Crystal record: HgMg3S4 (Cm)

HgMg3S4 was modelled from HgZn3S4 (Cm; itself made from ZnS by substitution) by replacing Zn by Mg.

The geometry is from PBE (VASP, 450 eV cutoff) under symmetry constraints. Single-point runs followed with the hybrid HSE06@PBE (GPAW) and TASK (GPAW). Values from the machine-learned potential SevenNet-0 follow a separate relaxation.

Computing times, on virtual CPUs of a shared server
Method | k-points | One run
PBE (VASP) | 6×4×6 | not given
TASK (GPAW) | 6×4×6 | 9.1 min on 4 CPUs
HSE06@PBE (GPAW) | 4×2×4 | 7.3 min on 2 CPUs
SevenNet-0 | n/a | under 1 s on 1 CPU
One run is the wall time to compute the 8-atom cell from scratch, at fixed geometry with those k-points, plus any analysis of its bands, orbitals and charges, which differs between methods.

Spin-orbit coupling is left out of the properties listed below, though the crystal holds Hg. The formation energy's elemental references include the S8 molecule.

Property | Method and value
Band gap (eV) | PBE gives 1.68, HSE06@PBE gives 2.65, TASK gives 2.88
Formation energy (eV/atom) | PBE gives −1.092, SevenNet-0 gives −1.078
Volume per atom (Å³) | PBE gives 23.97, SevenNet-0 gives 24.07
Bulk modulus (GPa) | SevenNet-0 gives 52
Harmonic-mean electron mass (m_e) | PBE gives 0.210

In PBE the gap is direct; the valence edge is mainly S p; the conduction edge is mainly Hg s and S s.

At 0 K, SevenNet-0 finds no imaginary vibration in a supercell of 16 atoms.

The crystal is monoclinic, Cm (No. 8), with a = 15.000 Å, b = 4.101 Å, c = 7.064 Å, β = 118.0°. Its sites are S 2a (0.3132, 0, 0.978), 2a (0.5685, 0, 0.913), 2a (0.8031, 0, 0.471), 2a (0.0625, 0, 0.384); Mg 2a (0.5005, 0, 0.168), 2a (0.7548, 0, 0.085), 2a (0.2494, 0, 0.585); Hg 2a (0.9980, 0, 0.666). Mg has 4 S at 2.46 to 2.48 Å; Hg has 4 S at 2.58 to 2.59 Å.